Relaxed structures: WN

One point defect at a time was put into WN: N vacancy; W vacancy; B interstitial. The perfect cell has 36 atoms. Its lattice was held, and the atoms relaxed.

WN (P63mc), relaxed in PBE (VASP):
{"group": "P6_3mc", "cell": {"a": 2.918, "c": 6.457}, "sites": [["N", "2b", "1/3", "2/3", 0.9677], ["W", "2b", "1/3", "2/3", 0.6572]]}

A neutral N vacancy in WN (P63mc), 36-atom cell, relaxed in PBE (VASP):
{"group": "R3m", "cell": {"a": 8.755, "c": 19.371}, "sites": [["N", "3a", 0, 0, 0.231], ["N", "3a", 0, 0, 0.5666], ["N", "9b", 0.2088, 0.1044, 0.0646], ["N", "9b", 0.2211, 0.1105, 0.7363], ["N", "9b", 0.2219, 0.4437, 0.0654], ["N", "18c", 0.0053, 0.3357, 0.2327], ["W", "3a", 0, 0, 0.3356], ["W", "3a", 0, 0, 0.6724], ["W", "3a", 0, 0, 0.9942], ["W", "9b", 0.2182, 0.1091, 0.8417], ["W", "9b", 0.2207, 0.1104, 0.5027], ["W", "9b", 0.2218, 0.4436, 0.8347], ["W", "18c", 0.0011, 0.3334, 0.6697]]}

A neutral W vacancy in WN (P63mc), 36-atom cell, relaxed in PBE (VASP):
{"group": "R3m", "cell": {"a": 8.755, "c": 19.371}, "sites": [["N", "3a", 0, 0, 0.2321], ["N", "3a", 0, 0, 0.5622], ["N", "3a", 0, 0, 0.8858], ["N", "9b", 0.2174, 0.1087, 0.3995], ["N", "9b", 0.2196, 0.1098, 0.7325], ["N", "9b", 0.2204, 0.4408, 0.731], ["N", "18c", 0.0004, 0.3314, 0.9025], ["W", "3a", 0, 0, 0.3354], ["W", "3a", 0, 0, 0.6643], ["W", "9b", 0.2181, 0.4362, 0.5037], ["W", "9b", 0.2197, 0.4394, 0.1695], ["W", "9b", 0.2215, 0.4431, 0.8345], ["W", "18c", 0.0017, 0.3389, 0.34]]}

A neutral B interstitial in WN (P63mc), 36-atom cell, relaxed in PBE (VASP):
37
Lattice="4.3777 -2.5275 6.4568 0 -5.0549 -6.4568 4.3777 2.5275 -6.4568" pbc="T T T"
W 5.821 -3.361 -10.706
W 7.364 -4.252 -7.56
W 1.536 -4.235 -7.494
W 4.35 -4.245 -7.474
W 5.852 -1.645 -7.474
W 4.436 0.787 -7.494
N 5.919 -3.417 -6.411
W 2.947 -1.701 -6.268
N 2.924 -3.681 -6.089
N 4.649 -0.692 -6.089
W 7.298 -5.868 -4.352
W 5.815 -3.357 -4.448
W 8.731 -3.386 -4.352
W 4.393 -5.898 -4.277
W 7.304 -0.856 -4.277
W 2.893 -3.457 -4.065
W 1.406 -0.812 -4.063
W 4.44 -0.777 -4.065
N 7.223 -4.17 -3.19
N 4.521 -4.209 -3.076
N 5.905 -1.811 -3.076
N 1.269 -4.194 -2.995
N 2.927 -1.69 -2.962
N 4.267 0.999 -2.995
B 6.799 -3.925 -1.864
W 4.471 -4.202 -1.051
W 5.875 -1.771 -1.051
W 2.953 -1.705 -1.008
N 4.413 -5.912 0.115
N 7.326 -0.865 0.115
N 2.975 -3.422 0.17
N 4.451 -0.866 0.17
N 1.443 -0.833 0.186
N 5.61 -3.239 0.388
N 4.301 -4.348 3.42
N 2.928 -1.69 3.391
N 5.915 -1.551 3.42
